HfZr4C4P (I4/mmm)

HfZr4C4P was built from HfZr4C4N (I4/mmm; itself made from ZrC by substitution) by replacing N by P.

Method
VASP relaxed the cell in r2SCAN, with PBE PAW potentials (C, P, Zr_sv, Hf_pv), a 520 eV cutoff, Gaussian smearing of 0.1 eV. A copy was also relaxed with PBEsol (VASP), the machine-learned potential SevenNet-l3i5 and N12 (VASP).

Computing times, on virtual CPUs of a shared Intel Xeon server
Method | k-points | One run
r2SCAN (VASP) | 9×9×9 | 4.4 min on 2 CPUs
PBEsol (VASP) | 9×9×9 | 4.5 min on 1 CPU
N12 (VASP) | 9×9×9 | 2.3 min on 2 CPUs
SCAN (VASP) | 9×9×9 | 6.2 min on 2 CPUs
SevenNet-l3i5 | n/a | under 1 s on 1 CPU
One run is the wall time to compute the 10-atom cell from scratch, at fixed geometry with those k-points, plus any analysis of its bands, orbitals and charges, which differs between methods.

The formation energy's elemental references include diamond-cubic C and orthorhombic P. N12 is a nonseparable gradient functional of the Minnesota family, fitted to molecules and solids. The density of states is a broadened average over interpolated bands, and can be 20% or more from the value at the Fermi level itself.

Structure
The crystal is tetragonal (I4/mmm). Its primitive cell in extended XYZ format, in Å:
10
Lattice="0 -3.4269 0 -3.4269 0 0 1.7135 -1.7135 -11.9915" pbc="T T T"
C 0 -3.427 -7.156
C -1.713 -1.713 -9.544
C 0 -3.427 -2.447
C -1.713 -1.713 -4.836
P -1.713 -1.713 0
Zr 0 -3.427 -4.837
Zr -1.713 -1.713 -7.155
Zr 0 -3.427 -9.402
Zr -1.713 -1.713 -2.59
Hf 0 0 0

Stability
At 0 K, SevenNet-l3i5 finds a vibration that is very soft or unstable.

Properties
Property | Method and value
Formation energy (eV/atom) | r2SCAN gives −1.052, PBEsol gives −0.920, SevenNet-l3i5 gives −0.891, N12 gives −0.868
Volume per atom (Å³) | r2SCAN gives 14.08, PBEsol gives 13.73, SevenNet-l3i5 gives 14.15, N12 gives 13.43
Bulk modulus (GPa) | SevenNet-l3i5 gives 203
Density of states at E_F (states/eV per atom) | r2SCAN gives 0.18, PBEsol gives 0.21, N12 gives 0.21

It has no band gap in r2SCAN, and the states at the Fermi level are mainly Zr d and C p.